Crystal record: SrHfZn2Cd2Sb4 (P2/m)

This crystal was modelled from SrZrZn4Sb4 (P2/m; itself made from EuCd2Sb2 by substitution) by replacing Zr by Hf, then replacing 50% of the Zn by Cd in an ordered pattern.

PBEsol: plane-wave DFT (VASP), gave the structure
LAK: meta-GGA DFT (VASP), at the PBEsol geometry

Computing times, on virtual CPUs of a shared server
Method | k-points | One run
PBEsol (VASP) | 5×6×4 | 4.4 min on 1 CPU
LAK (VASP) | 5×6×4 | 6.4 min on 4 CPUs
One run is the wall time to compute the 10-atom cell from scratch, at fixed geometry with those k-points, plus any analysis of its bands, orbitals and charges, which differs between methods.

The density of states is a broadened average over interpolated bands, and can be 20% or more from the value at the Fermi level itself. The k-mesh alone can make changes of about 3% in the density of states, so its trend here is hardly resolved.

The crystal is monoclinic (P2/m). Its primitive cell in JSON:
{"lattice_angstrom": [[6.9319, 0.0, 0.0668], [0.0, 4.6944, 0.0], [-0.0273, 0.0, 7.5863]], "species": ["Zn", "Zn", "Cd", "Cd", "Sr", "Hf", "Sb", "Sb", "Sb", "Sb"], "fractional": [[0.4698, 0.0, 0.1658], [0.5302, 0.0, 0.8342], [0.7138, 0.5, 0.1853], [0.2862, 0.5, 0.8147], [0.0, 0.0, 0.0], [0.0, 0.5, 0.5], [0.7508, 0.0, 0.4207], [0.271, 0.5, 0.2017], [0.729, 0.5, 0.7983], [0.2492, 0.0, 0.5793]]}

Method | Formation energy (eV/atom) | Volume per atom (Å³) | Density of states within 0.4 eV of E_F (states/eV per atom)
PBEsol | −0.208 | 24.69 | 0.38
LAK | n/a | n/a | 0.31

It has no band gap in PBEsol, and the states at the Fermi level are mainly Hf d and Sb p. The machine-learned potential MACE-MPA-0 has no result, as it relaxes the crystal to another structure.